Relaxed structures: Na4Si3Ge

Biaxial strain was applied to Na4Si3Ge in the (010) plane. Positive strain is tensile. Indices refer to the conventional cell of the ordered crystal (Pmm2). The atoms and the rest of the lattice relaxed, so that the only stress is the imposed one.

Na4Si3Ge (Pmm2), relaxed in r2SCAN (VASP):
{"group": "Pmm2", "cell": {"a": 3.822, "b": 4.685, "c": 10.67}, "sites": [["Ge", "1d", 0.5, 0.5, 0.0739], ["Na", "1a", 0, 0, 0.9916], ["Na", "1b", 0, 0.5, 0.4919], ["Na", "1c", 0.5, 0, 0.2889], ["Na", "1d", 0.5, 0.5, 0.7852], ["Si", "1a", 0, 0, 0.7017], ["Si", "1b", 0, 0.5, 0.204], ["Si", "1c", 0.5, 0, 0.5787]]}

Na4Si3Ge (Pmm2), relaxed in PBEsol (GPAW):
{"group": "Pmm2", "cell": {"a": 3.82, "b": 4.675, "c": 10.629}, "sites": [["Ge", "1d", 0.5, 0.5, 0.0728], ["Na", "1a", 0, 0, 0.9912], ["Na", "1b", 0, 0.5, 0.4926], ["Na", "1c", 0.5, 0, 0.2889], ["Na", "1d", 0.5, 0.5, 0.785], ["Si", "1a", 0, 0, 0.7024], ["Si", "1b", 0, 0.5, 0.2056], ["Si", "1c", 0.5, 0, 0.5774]]}

Na4Si3Ge (Pmm2), -1% biaxial strain in the (010) plane, relaxed in r2SCAN (VASP):
{"group": "Pmm2", "cell": {"a": 3.784, "b": 4.716, "c": 10.558}, "sites": [["Ge", "1d", 0.5, 0.5, 0.073], ["Na", "1a", 0, 0, 0.9922], ["Na", "1b", 0, 0.5, 0.4925], ["Na", "1c", 0.5, 0, 0.2885], ["Na", "1d", 0.5, 0.5, 0.7841], ["Si", "1a", 0, 0, 0.7028], ["Si", "1b", 0, 0.5, 0.205], ["Si", "1c", 0.5, 0, 0.5777]]}

Na4Si3Ge (Pmm2), -1% biaxial strain in the (010) plane, relaxed in PBEsol (GPAW):
{"group": "Pmm2", "cell": {"a": 3.782, "b": 4.706, "c": 10.522}, "sites": [["Ge", "1d", 0.5, 0.5, 0.0717], ["Na", "1a", 0, 0, 0.992], ["Na", "1b", 0, 0.5, 0.4934], ["Na", "1c", 0.5, 0, 0.2881], ["Na", "1d", 0.5, 0.5, 0.7843], ["Si", "1a", 0, 0, 0.7034], ["Si", "1b", 0, 0.5, 0.2065], ["Si", "1c", 0.5, 0, 0.5764]]}

Na4Si3Ge (Pmm2), -0.5% biaxial strain in the (010) plane, relaxed in r2SCAN (VASP):
{"group": "Pmm2", "cell": {"a": 3.803, "b": 4.701, "c": 10.611}, "sites": [["Ge", "1d", 0.5, 0.5, 0.0735], ["Na", "1a", 0, 0, 0.9918], ["Na", "1b", 0, 0.5, 0.4926], ["Na", "1c", 0.5, 0, 0.2884], ["Na", "1d", 0.5, 0.5, 0.7846], ["Si", "1a", 0, 0, 0.7022], ["Si", "1b", 0, 0.5, 0.2046], ["Si", "1c", 0.5, 0, 0.5781]]}

Na4Si3Ge (Pmm2), -0.5% biaxial strain in the (010) plane, relaxed in PBEsol (GPAW):
{"group": "Pmm2", "cell": {"a": 3.801, "b": 4.69, "c": 10.575}, "sites": [["Ge", "1d", 0.5, 0.5, 0.0723], ["Na", "1a", 0, 0, 0.9916], ["Na", "1b", 0, 0.5, 0.493], ["Na", "1c", 0.5, 0, 0.2885], ["Na", "1d", 0.5, 0.5, 0.7847], ["Si", "1a", 0, 0, 0.7029], ["Si", "1b", 0, 0.5, 0.2061], ["Si", "1c", 0.5, 0, 0.5769]]}

Na4Si3Ge (Pmm2), +0.5% biaxial strain in the (010) plane, relaxed in r2SCAN (VASP):
{"group": "Pmm2", "cell": {"a": 3.841, "b": 4.677, "c": 10.718}, "sites": [["Ge", "1d", 0.5, 0.5, 0.0743], ["Na", "1a", 0, 0, 0.9911], ["Na", "1b", 0, 0.5, 0.4925], ["Na", "1c", 0.5, 0, 0.289], ["Na", "1d", 0.5, 0.5, 0.7854], ["Si", "1a", 0, 0, 0.701], ["Si", "1b", 0, 0.5, 0.2037], ["Si", "1c", 0.5, 0, 0.5789]]}

Na4Si3Ge (Pmm2), +0.5% biaxial strain in the (010) plane, relaxed in PBEsol (GPAW):
{"group": "Pmm2", "cell": {"a": 3.84, "b": 4.659, "c": 10.681}, "sites": [["Ge", "1d", 0.5, 0.5, 0.0733], ["Na", "1a", 0, 0, 0.9909], ["Na", "1b", 0, 0.5, 0.4922], ["Na", "1c", 0.5, 0, 0.2892], ["Na", "1d", 0.5, 0.5, 0.7854], ["Si", "1a", 0, 0, 0.7019], ["Si", "1b", 0, 0.5, 0.2051], ["Si", "1c", 0.5, 0, 0.5778]]}

Na4Si3Ge (Pmm2), +1% biaxial strain in the (010) plane, relaxed in r2SCAN (VASP):
{"group": "Pmm2", "cell": {"a": 3.861, "b": 4.668, "c": 10.771}, "sites": [["Ge", "1d", 0.5, 0.5, 0.0747], ["Na", "1a", 0, 0, 0.9901], ["Na", "1b", 0, 0.5, 0.4929], ["Na", "1c", 0.5, 0, 0.2895], ["Na", "1d", 0.5, 0.5, 0.7856], ["Si", "1a", 0, 0, 0.7005], ["Si", "1b", 0, 0.5, 0.2032], ["Si", "1c", 0.5, 0, 0.5793]]}

Na4Si3Ge (Pmm2), +1% biaxial strain in the (010) plane, relaxed in PBEsol (GPAW):
{"group": "Pmm2", "cell": {"a": 3.859, "b": 4.643, "c": 10.734}, "sites": [["Ge", "1d", 0.5, 0.5, 0.0738], ["Na", "1a", 0, 0, 0.9906], ["Na", "1b", 0, 0.5, 0.4918], ["Na", "1c", 0.5, 0, 0.2895], ["Na", "1d", 0.5, 0.5, 0.7858], ["Si", "1a", 0, 0, 0.7015], ["Si", "1b", 0, 0.5, 0.2046], ["Si", "1c", 0.5, 0, 0.5783]]}

Na4Si3Ge (Pmm2), +1% biaxial strain in the (010) plane, other dimensions held, relaxed in r2SCAN (VASP):
{"group": "Pmm2", "cell": {"a": 3.861, "b": 4.686, "c": 10.771}, "sites": [["Ge", "1d", 0.5, 0.5, 0.0746], ["Na", "1a", 0, 0, 0.9902], ["Na", "1b", 0, 0.5, 0.4934], ["Na", "1c", 0.5, 0, 0.2895], ["Na", "1d", 0.5, 0.5, 0.7855], ["Si", "1a", 0, 0, 0.7004], ["Si", "1b", 0, 0.5, 0.2031], ["Si", "1c", 0.5, 0, 0.5791]]}

Na4Si3Ge (Pmm2), +1% biaxial strain in the (010) plane, other dimensions held, relaxed in PBEsol (GPAW):
{"group": "Pmm2", "cell": {"a": 3.859, "b": 4.675, "c": 10.734}, "sites": [["Ge", "1d", 0.5, 0.5, 0.0738], ["Na", "1a", 0, 0, 0.9908], ["Na", "1b", 0, 0.5, 0.4922], ["Na", "1c", 0.5, 0, 0.2893], ["Na", "1d", 0.5, 0.5, 0.7854], ["Si", "1a", 0, 0, 0.7014], ["Si", "1b", 0, 0.5, 0.2047], ["Si", "1c", 0.5, 0, 0.5783]]}
